Relaxed structures: Sr2SnO4

Films of Sr2SnO4 with (110) faces were cut to different thicknesses. Each has the bulk's composition, and bare surfaces. The in-plane lattice was held at the bulk's, and all atoms relaxed.

Sr2SnO4 (Cmce), relaxed in r2SCAN+D3(BJ) (our DFT code):
{"group": "Cmce", "cell": {"a": 5.696, "b": 12.503, "c": 5.786}, "sites": [["O", "8e", 0.25, 0.0165, 0.25], ["O", "8f", 0, 0.1631, 0.9539], ["Sn", "4a", 0, 0, 0], ["Sr", "8f", 0, 0.147, 0.5123]]}

Sr2SnO4 (Cmce), relaxed in WC (SIESTA):
{"group": "Cmce", "cell": {"a": 5.74, "b": 12.455, "c": 5.902}, "sites": [["O", "8e", 0.25, 0.0236, 0.25], ["O", "8f", 0, 0.1644, 0.9399], ["Sn", "4a", 0, 0, 0], ["Sr", "8f", 0, 0.1467, 0.5157]]}

The (110) surface of Sr2SnO4 (Cmce), 5.2 Å film, relaxed in HSE06 (our DFT code):
14
Lattice="5.8157 0 0 0 6.8605 0 0 0 17.968" pbc="T T F"
Sr 0.239 2.563 6.691
O 2.656 2.713 6.821
O 1.127 0.302 7.071
Sn 2.723 1.053 7.942
O 4.645 1.689 8.416
O 0.276 4.07 8.794
Sr 2.873 4.066 8.877
Sr 5.78 6.394 9.091
O 3.184 6.39 9.174
O 1.737 1.911 9.552
Sn 5.631 2.547 10.026
O 4.035 3.298 10.897
O 5.564 0.887 11.147
Sr 3.147 1.036 11.277

The (110) surface of Sr2SnO4 (Cmce), 5.2 Å film, relaxed in PBEsol (our DFT code):
14
Lattice="5.8361 0 0 0 6.8261 0 0 0 17.968" pbc="T T F"
Sr 0.247 2.57 6.713
O 2.652 2.718 6.816
O 1.107 0.299 7.068
Sn 2.736 1.035 7.921
O 4.66 1.706 8.408
O 0.307 4.063 8.795
Sr 2.882 4.027 8.881
Sr 5.8 6.38 9.087
O 3.225 6.344 9.173
O 1.742 1.876 9.56
Sn 5.654 2.547 10.047
O 4.025 3.282 10.9
O 5.57 0.863 11.152
Sr 3.165 1.011 11.255

The (110) surface of Sr2SnO4 (Cmce), 5.2 Å film, relaxed in r2SCAN (our DFT code):
14
Lattice="5.8075 0 0 0 6.8885 0 0 0 17.968" pbc="T T F"
Sr 0.221 2.557 6.688
O 2.675 2.696 6.789
O 1.113 0.286 7.078
Sn 2.728 1.039 7.93
O 4.638 1.684 8.441
O 0.257 4.09 8.765
Sr 2.887 4.079 8.84
Sr 5.791 6.424 9.128
O 3.16 6.413 9.203
O 1.735 1.931 9.527
Sn 5.632 2.575 10.038
O 4.017 3.328 10.89
O 5.578 0.919 11.179
Sr 3.125 1.057 11.28

The (110) surface of Sr2SnO4 (Cmce), 5.2 Å film, relaxed in r2SCAN+D3(BJ) (our DFT code):
14
Lattice="5.7865 0 0 0 6.8688 0 0 0 17.968" pbc="T T F"
Sr 0.213 2.544 6.686
O 2.675 2.676 6.776
O 1.105 0.27 7.081
Sn 2.72 1.027 7.929
O 4.622 1.674 8.449
O 0.249 4.08 8.751
Sr 2.882 4.068 8.823
Sr 5.776 6.404 9.145
O 3.143 6.392 9.217
O 1.729 1.93 9.519
Sn 5.613 2.577 10.039
O 3.999 3.334 10.887
O 5.568 0.928 11.192
Sr 3.106 1.06 11.282

The (110) surface of Sr2SnO4 (Cmce), 5.2 Å film, relaxed in WC (SIESTA):
14
Lattice="5.9012 0 0 0 6.8571 0 0 0 17.968" pbc="T T F"
Sr 0.248 2.615 6.752
O 2.691 2.738 6.777
O 1.09 0.296 7.018
Sn 2.764 1.015 7.859
O 4.692 1.753 8.429
O 0.345 4.105 8.833
Sr 2.923 4.007 8.89
O 3.296 6.35 9.135
Sr 5.874 6.447 9.078
O 1.742 1.845 9.539
Sn 5.715 2.583 10.109
O 4.041 3.301 10.95
O 5.641 0.859 11.191
Sr 3.198 0.983 11.216

The (110) surface of Sr2SnO4 (Cmce), 7.8 Å film, relaxed in HSE06 (our DFT code):
21
Lattice="5.8157 0 0 0 6.8605 0 0 0 20.561" pbc="T T F"
O 0.733 0.423 6.839
Sr 5.418 2.459 6.805
O 3.027 2.367 6.923
Sn 2.449 0.728 7.798
O 3.231 5.825 8.001
Sr 5.499 6.127 8.565
O 0.284 3.725 8.713
Sr 2.774 3.724 9.037
O 4.336 1.435 9.216
O 1.453 1.011 9.554
Sn 0 2.4 10.281
O 4.363 3.788 11.007
O 1.48 3.364 11.345
Sr 3.042 1.076 11.524
O 5.531 1.074 11.848
Sr 0.317 5.533 11.996
O 2.584 5.835 12.56
Sn 3.366 4.071 12.763
O 2.788 2.432 13.638
O 5.083 4.376 13.722
Sr 0.398 2.34 13.756

The (110) surface of Sr2SnO4 (Cmce), 7.8 Å film, relaxed in PBEsol (our DFT code):
21
Lattice="5.8361 0 0 0 6.8261 0 0 0 20.561" pbc="T T F"
Sr 5.4 2.424 6.832
O 0.698 0.401 6.862
O 3.011 2.361 6.932
Sn 2.435 0.707 7.812
O 3.248 5.767 7.987
Sr 5.495 6.08 8.594
O 0.306 3.697 8.697
Sr 2.772 3.701 9.036
O 4.329 1.429 9.213
O 1.44 0.938 9.601
Sn 0 2.388 10.281
O 4.396 3.837 10.961
O 1.507 3.346 11.348
Sr 3.065 1.074 11.525
O 5.53 1.078 11.864
Sr 0.341 5.522 11.967
O 2.588 5.835 12.574
Sn 3.401 4.069 12.749
O 2.825 2.415 13.629
Sr 0.436 2.352 13.729
O 5.138 4.374 13.699

The (110) surface of Sr2SnO4 (Cmce), 7.8 Å film, relaxed in r2SCAN (our DFT code):
21
Lattice="5.8075 0 0 0 6.8885 0 0 0 20.561" pbc="T T F"
O 0.774 0.457 6.829
Sr 5.453 2.506 6.799
O 3.033 2.436 6.906
Sn 2.501 0.774 7.796
O 3.239 5.872 8.027
Sr 5.538 6.183 8.563
O 0.287 3.774 8.744
Sr 2.788 3.763 9.043
O 4.33 1.456 9.168
O 1.463 1.062 9.541
Sn 0 2.409 10.281
O 4.344 3.757 11.02
O 1.477 3.363 11.393
Sr 3.019 1.056 11.518
O 5.52 1.045 11.817
Sr 0.27 5.524 11.998
O 2.568 5.836 12.534
Sn 3.307 4.045 12.765
O 2.775 2.383 13.655
O 5.033 4.362 13.732
Sr 0.354 2.313 13.762

The (110) surface of Sr2SnO4 (Cmce), 7.8 Å film, relaxed in r2SCAN+D3(BJ) (our DFT code):
21
Lattice="5.7865 0 0 0 6.8688 0 0 0 20.561" pbc="T T F"
O 0.771 0.454 6.835
Sr 5.442 2.503 6.786
O 3.023 2.432 6.908
Sn 2.496 0.772 7.805
O 3.23 5.848 8.021
Sr 5.521 6.158 8.569
O 0.287 3.753 8.737
Sr 2.783 3.753 9.043
O 4.3 1.444 9.181
O 1.449 1.041 9.549
Sn 0 2.403 10.281
O 4.337 3.764 11.012
O 1.486 3.361 11.38
Sr 3.004 1.053 11.518
O 5.499 1.052 11.824
Sr 0.266 5.516 11.992
O 2.556 5.826 12.54
Sn 3.29 4.033 12.756
O 2.764 2.374 13.653
O 5.016 4.352 13.726
Sr 0.345 2.302 13.775

The (110) surface of Sr2SnO4 (Cmce), 7.8 Å film, relaxed in WC (SIESTA):
21
Lattice="5.9012 0 0 0 6.8571 0 0 0 20.561" pbc="T T F"
O 0.593 0.322 6.864
O 2.96 2.314 6.917
Sr 5.373 2.37 6.861
Sn 2.362 0.635 7.782
O 3.259 5.739 7.927
O 0.319 3.691 8.661
Sr 5.468 6.065 8.652
Sr 2.779 3.676 9.028
O 4.353 1.455 9.221
O 1.422 0.834 9.647
Sn 0 2.398 10.281
O 4.479 3.963 10.914
O 1.548 3.342 11.34
Sr 3.123 1.121 11.533
O 5.582 1.106 11.9
Sr 0.434 5.589 11.909
O 2.642 5.915 12.634
Sn 3.539 4.162 12.779
O 2.941 2.483 13.644
Sr 0.528 2.427 13.7
O 5.308 4.475 13.697

The (110) surface of Sr2SnO4 (Cmce), 10.4 Å film, relaxed in HSE06 (our DFT code):
28
Lattice="5.8157 0 0 0 6.8605 0 0 0 23.154" pbc="T T F"
O 1.014 0.618 6.755
Sr 0.175 2.816 6.909
O 2.736 2.922 6.905
Sn 2.72 1.109 7.677
O 3.324 6.228 8.368
Sr 5.739 6.478 8.625
O 4.571 1.878 8.667
Sr 2.922 3.999 9.17
O 1.653 1.64 9.335
O 0.326 4.185 9.361
Sn 5.803 2.383 10.297
O 5.482 0.515 11.059
Sr 3.013 0.789 11.164
O 4.138 3.157 11.255
O 1.23 2.842 11.899
Sr 0.106 5.211 11.99
O 2.574 5.484 12.095
Sn 2.895 3.616 12.857
O 3.234 1.814 13.793
O 4.561 4.359 13.819
Sr 0.014 2 13.984
O 1.663 4.121 14.488
Sr 2.831 6.382 14.529
O 0.417 6.632 14.786
Sn 5.628 4.89 15.477
O 5.644 3.077 16.249
Sr 3.083 3.183 16.245
O 3.922 5.381 16.399

The (110) surface of Sr2SnO4 (Cmce), 10.4 Å film, relaxed in PBEsol (our DFT code):
28
Lattice="5.8361 0 0 0 6.8261 0 0 0 23.154" pbc="T T F"
O 1.014 0.612 6.755
Sr 0.205 2.824 6.933
O 2.706 2.948 6.926
Sn 2.738 1.106 7.67
O 3.346 6.193 8.406
O 4.588 1.891 8.643
Sr 5.762 6.456 8.635
Sr 2.924 3.982 9.184
O 1.661 1.624 9.344
O 0.347 4.184 9.361
Sn 5.823 2.376 10.297
O 5.485 0.498 11.053
Sr 3.029 0.78 11.154
O 4.144 3.156 11.238
O 1.226 2.813 11.916
Sr 0.111 5.189 12
O 2.566 5.472 12.101
Sn 2.905 3.593 12.857
O 3.265 1.785 13.793
O 4.579 4.345 13.81
Sr 0.006 1.987 13.97
O 1.67 4.078 14.511
Sr 2.844 6.339 14.519
O 0.428 6.602 14.748
Sn 5.656 4.864 15.484
O 5.624 3.021 16.228
Sr 3.123 3.146 16.221
O 3.932 5.357 16.399

The (110) surface of Sr2SnO4 (Cmce), 10.4 Å film, relaxed in r2SCAN (our DFT code):
28
Lattice="5.8075 0 0 0 6.8885 0 0 0 23.154" pbc="T T F"
O 1.029 0.662 6.745
Sr 0.175 2.878 6.923
O 2.755 2.995 6.913
Sn 2.736 1.163 7.675
O 3.274 6.309 8.471
Sr 5.751 6.53 8.632
O 4.562 1.894 8.668
Sr 2.917 4.05 9.217
O 1.645 1.717 9.314
O 0.282 4.234 9.361
Sn 5.792 2.416 10.298
O 5.514 0.531 11.07
Sr 3.005 0.769 11.114
O 4.122 3.138 11.263
O 1.218 2.886 11.891
Sr 0.101 5.255 12.04
O 2.611 5.492 12.084
Sn 2.888 3.608 12.856
O 3.186 1.789 13.793
O 4.548 4.306 13.84
Sr 0.013 1.973 13.937
O 1.658 4.129 14.486
Sr 2.847 6.382 14.522
O 0.37 6.603 14.684
Sn 5.639 4.861 15.479
O 5.658 3.029 16.241
Sr 3.078 3.146 16.231
O 3.932 5.362 16.409

The (110) surface of Sr2SnO4 (Cmce), 10.4 Å film, relaxed in r2SCAN+D3(BJ) (our DFT code):
28
Lattice="5.7865 0 0 0 6.8688 0 0 0 23.154" pbc="T T F"
O 1.019 0.672 6.746
Sr 0.164 2.887 6.933
O 2.759 3 6.918
Sn 2.727 1.167 7.675
O 3.256 6.293 8.475
Sr 5.734 6.515 8.636
O 4.543 1.89 8.678
Sr 2.907 4.046 9.231
O 1.64 1.719 9.314
O 0.277 4.229 9.366
Sn 5.772 2.411 10.3
O 5.5 0.529 11.076
Sr 2.991 0.766 11.112
O 4.11 3.128 11.268
O 1.216 2.878 11.886
Sr 0.098 5.241 12.042
O 2.607 5.477 12.078
Sn 2.879 3.596 12.854
O 3.17 1.777 13.788
O 4.533 4.288 13.84
Sr 0.014 1.961 13.923
O 1.65 4.116 14.476
Sr 2.841 6.36 14.518
O 0.363 6.582 14.679
Sn 5.621 4.84 15.479
O 5.652 3.007 16.236
Sr 3.057 3.119 16.221
O 3.912 5.334 16.408

The (110) surface of Sr2SnO4 (Cmce), 10.4 Å film, relaxed in WC (SIESTA):
28
Lattice="5.9012 0 0 0 6.8571 0 0 0 23.154" pbc="T T F"
O 0.997 0.582 6.72
O 2.764 2.945 6.873
Sr 0.198 2.838 6.962
Sn 2.757 1.075 7.608
O 3.383 6.214 8.452
O 4.622 1.891 8.65
Sr 5.825 6.487 8.654
Sr 2.95 3.964 9.177
O 1.669 1.633 9.31
O 0.364 4.196 9.308
Sn 5.895 2.391 10.297
O 5.557 0.489 11.069
Sr 3.089 0.762 11.075
O 4.192 3.178 11.227
O 1.241 2.818 11.927
Sr 0.138 5.234 12.079
O 2.606 5.507 12.085
Sn 2.944 3.605 12.857
O 3.315 1.8 13.847
O 4.619 4.363 13.844
Sr 0 2.032 13.977
O 1.671 4.105 14.504
Sr 2.874 6.366 14.5
O 0.432 6.639 14.702
Sn 5.707 4.921 15.546
Sr 3.149 3.158 16.192
O 5.714 3.051 16.281
O 3.947 5.414 16.434

The (110) surface of Sr2SnO4 (Cmce), 13.0 Å film, relaxed in HSE06 (our DFT code):
35
Lattice="5.8157 0 0 0 6.8605 0 0 0 25.7471" pbc="T T F"
O 0.805 0.527 6.744
O 3.08 2.575 6.736
Sr 5.524 2.641 6.864
Sn 2.558 0.899 7.588
O 3.227 6.036 8.248
Sr 5.628 6.359 8.663
O 4.417 1.677 8.886
O 0.264 4.003 8.982
Sr 2.834 3.807 9.094
O 1.588 1.496 9.268
Sn 5.79 2.391 10.217
Sr 3.02 0.755 11.126
O 5.566 0.591 11.243
O 4.272 3.32 11.291
O 1.313 3.044 11.649
Sr 0.081 5.282 12.263
O 2.637 5.522 12.296
Sn 2.908 3.6 12.874
O 3.179 1.677 13.451
Sr 5.735 1.917 13.484
O 4.503 4.155 14.098
O 1.544 3.879 14.456
O 0.25 6.608 14.504
Sr 2.796 6.444 14.621
Sn 0.025 4.808 15.53
O 4.227 5.703 16.479
Sr 2.982 3.392 16.653
O 5.552 3.196 16.765
O 1.399 5.522 16.861
Sr 0.187 0.84 17.084
O 2.589 1.163 17.499
Sn 3.257 6.3 18.159
Sr 0.291 4.558 18.883
O 2.736 4.624 19.011
O 5.01 6.672 19.003

The (110) surface of Sr2SnO4 (Cmce), 13.0 Å film, relaxed in PBEsol (our DFT code):
35
Lattice="5.8361 0 0 0 6.8261 0 0 0 25.7471" pbc="T T F"
O 0.782 0.516 6.757
O 3.078 2.581 6.75
Sr 5.524 2.624 6.886
Sn 2.559 0.88 7.588
O 3.245 5.976 8.259
Sr 5.64 6.322 8.681
O 4.412 1.66 8.885
O 0.278 3.977 8.957
Sr 2.827 3.772 9.096
O 1.589 1.455 9.294
Sn 5.802 2.377 10.217
Sr 3.036 0.741 11.125
O 5.56 0.573 11.255
O 4.277 3.345 11.267
O 1.306 3.027 11.659
Sr 0.085 5.256 12.27
O 2.617 5.513 12.311
Sn 2.918 3.581 12.874
O 3.219 1.65 13.436
Sr 5.751 1.907 13.477
O 4.53 4.136 14.088
O 1.559 3.818 14.48
O 0.276 6.59 14.492
Sr 2.8 6.422 14.622
Sn 0.034 4.786 15.53
O 4.247 5.707 16.453
Sr 3.009 3.391 16.651
O 5.558 3.186 16.79
O 1.424 5.503 16.863
Sr 0.197 0.841 17.066
O 2.591 1.187 17.488
Sn 3.277 6.283 18.159
Sr 0.312 4.539 18.861
O 2.758 4.582 18.997
O 5.054 6.647 18.99

The (110) surface of Sr2SnO4 (Cmce), 13.0 Å film, relaxed in r2SCAN (our DFT code):
35
Lattice="5.8075 0 0 0 6.8885 0 0 0 25.7471" pbc="T T F"
O 0.845 0.582 6.735
O 3.081 2.676 6.75
Sr 5.563 2.711 6.867
Sn 2.601 0.969 7.596
O 3.207 6.115 8.314
Sr 5.66 6.424 8.657
O 4.418 1.707 8.864
O 0.239 4.067 9.014
Sr 2.849 3.874 9.131
O 1.594 1.569 9.26
Sn 5.785 2.419 10.22
Sr 3.01 0.761 11.113
O 5.579 0.601 11.232
O 4.255 3.314 11.295
O 1.304 3.072 11.659
Sr 0.068 5.306 12.247
O 2.656 5.547 12.28
Sn 2.904 3.614 12.874
O 3.152 1.682 13.467
Sr 5.739 1.923 13.501
O 4.503 4.156 14.088
O 1.552 3.914 14.452
O 0.228 6.628 14.516
Sr 2.798 6.468 14.634
Sn 0.022 4.809 15.528
O 4.214 5.659 16.487
Sr 2.959 3.355 16.616
O 5.569 3.162 16.733
O 1.39 5.522 16.883
Sr 0.148 0.804 17.09
O 2.6 1.114 17.433
Sn 3.207 6.259 18.151
Sr 0.245 4.517 18.881
O 2.727 4.553 18.997
O 4.962 6.647 19.012

The (110) surface of Sr2SnO4 (Cmce), 13.0 Å film, relaxed in r2SCAN+D3(BJ) (our DFT code):
35
Lattice="5.7865 0 0 0 6.8688 0 0 0 25.7471" pbc="T T F"
O 0.848 0.599 6.742
O 3.067 2.702 6.768
Sr 5.555 2.733 6.881
Sn 2.602 0.988 7.607
O 3.193 6.113 8.336
Sr 5.649 6.42 8.666
O 4.402 1.715 8.868
O 0.236 4.075 9.039
Sr 2.841 3.882 9.155
O 1.589 1.581 9.267
Sn 5.764 2.419 10.228
Sr 2.995 0.76 11.116
O 5.562 0.599 11.233
O 4.238 3.304 11.302
O 1.3 3.063 11.666
Sr 0.065 5.292 12.241
O 2.647 5.534 12.274
Sn 2.893 3.604 12.874
O 3.139 1.674 13.473
Sr 5.721 1.916 13.506
O 4.487 4.145 14.081
O 1.548 3.904 14.445
O 0.225 6.608 14.514
Sr 2.791 6.448 14.631
Sn 0.022 4.789 15.519
O 4.198 5.627 16.48
Sr 2.945 3.325 16.592
O 5.551 3.133 16.708
O 1.385 5.493 16.879
Sr 0.138 0.787 17.081
O 2.593 1.095 17.411
Sn 3.185 6.22 18.14
Sr 0.231 4.475 18.866
O 2.719 4.506 18.979
O 4.939 6.609 19.005

The (110) surface of Sr2SnO4 (Cmce), 13.0 Å film, relaxed in WC (SIESTA):
35
Lattice="5.9012 0 0 0 6.8571 0 0 0 25.7471" pbc="T T F"
O 0.733 0.455 6.715
O 3.087 2.547 6.692
Sr 5.552 2.596 6.863
Sn 2.543 0.825 7.524
O 3.282 5.961 8.239
Sr 5.671 6.332 8.694
O 4.428 1.655 8.871
O 0.288 3.97 8.886
Sr 2.83 3.737 9.068
O 1.584 1.412 9.274
Sn 5.851 2.382 10.192
Sr 3.065 0.731 11.099
O 4.331 3.416 11.24
O 5.597 0.561 11.252
O 1.321 3.04 11.636
Sr 0.088 5.278 12.285
O 2.619 5.551 12.333
Sn 2.951 3.598 12.874
O 3.282 1.645 13.414
Sr 5.813 1.918 13.462
O 4.58 4.155 14.111
O 1.57 3.779 14.507
O 0.304 6.634 14.495
Sr 2.836 6.465 14.648
Sn 0.05 4.814 15.555
O 4.317 5.784 16.473
Sr 3.071 3.458 16.679
O 5.613 3.226 16.862
O 1.474 5.541 16.876
Sr 0.23 0.864 17.053
O 2.619 1.234 17.508
Sn 3.359 6.371 18.223
Sr 0.349 4.6 18.884
O 5.168 6.74 19.032
O 2.814 4.649 19.056
